Tetragonal Ba2ZrSnS6 from first principles

This crystal was modelled from Ba2ZrSnO6 (P4/mmm; itself made from BaZrO3 by substitution) by replacing O by S.

GPAW relaxed the cell in PBEsol, with GPAW's PBE PAW data sets, plane waves to 800 eV, Gaussian smearing of 0.1 eV. A copy was also relaxed with the machine-learned potential MACE-MPA-0.

Computing times, on virtual CPUs of a shared server
Method | k-points | One run
PBEsol (GPAW) | 6×6×3 | 4.5 min on 2 CPUs
SCAN (VASP) | 6×6×3 | not given
MACE-MPA-0 | n/a | under 1 s on 1 CPU
One run is the wall time to compute the 10-atom cell from scratch, at fixed geometry with those k-points, plus any analysis of its bands, orbitals and charges, which differs between methods.

A machine-learned potential finds that this structure, once disturbed, distorts and gains at least 61 meV per atom. The density of states is a broadened average over interpolated bands, and can be 20% or more from the value at the Fermi level itself. The formation energy's elemental references include the S8 molecule.

The crystal is tetragonal (P4/mmm). Its primitive cell in POSCAR format:
Ba2ZrSnS6
1.0
4.9968 0 0
0 4.9968 0
0 0 9.9527
S Zr Sn Ba
6 1 1 2
Direct
0.5 0 0
0.5 0.5 0.7489
0 0.5 0
0.5 0 0.5
0.5 0.5 0.2511
0 0.5 0.5
0.5 0.5 0.5
0.5 0.5 0
0 0 0.7528
0 0 0.2472

At 0 K, MACE-MPA-0 finds it unstable, with imaginary vibration at the zone centre (down to 62i cm⁻¹).

Property | Method and value
Formation energy (eV/atom) | PBEsol gives −1.439, MACE-MPA-0 gives −1.361
Volume per atom (Å³) | PBEsol gives 24.85, MACE-MPA-0 gives 25.85
Bulk modulus (GPa) | MACE-MPA-0 gives 56
Density of states at E_F (states/eV per atom) | PBEsol gives 0.23

It has no band gap in PBEsol, and the states at the Fermi level are mainly S p.